Relaxed structures: RuRh2In3

The Ru and Rh atoms of RuRh2In3 were arranged in different patterns on the sites that they share. All patterns used one cell of 12 atoms with 6 of these sites, and the atoms and the lattice relaxed.

RuRh2In3 (I4/mmm), I4/mmm order with 67% unlike pairs, relaxed in PBEsol (GPAW):
{"group": "I4/mmm", "cell": {"a": 4.505, "c": 19.133}, "sites": [["In", "4d", 0, 0.5, 0.25], ["In", "8g", 0, 0.5, 0.084], ["Rh", "2a", 0, 0, 0], ["Rh", "2b", 0, 0, 0.5], ["Rh", "4e", 0, 0, 0.167], ["Ru", "4e", 0, 0, 0.3341]]}

RuRh2In3 (I4/mmm), I4/mmm order with 56% unlike pairs, relaxed in r2SCAN (VASP):
{"group": "I4/mmm", "cell": {"a": 4.527, "c": 19.292}, "sites": [["In", "4c", 0, 0.5, 0], ["In", "8g", 0, 0.5, 0.166], ["Rh", "4e", 0, 0, 0.2492], ["Rh", "4e", 0, 0, 0.4158], ["Ru", "4e", 0, 0, 0.0836]]}

RuRh2In3 (I4/mmm), I4/mmm order with 56% unlike pairs, relaxed in PBEsol (GPAW):
{"group": "I4/mmm", "cell": {"a": 4.501, "c": 19.17}, "sites": [["In", "4c", 0, 0.5, 0], ["In", "8g", 0, 0.5, 0.166], ["Rh", "4e", 0, 0, 0.2492], ["Rh", "4e", 0, 0, 0.4158], ["Ru", "4e", 0, 0, 0.0834]]}
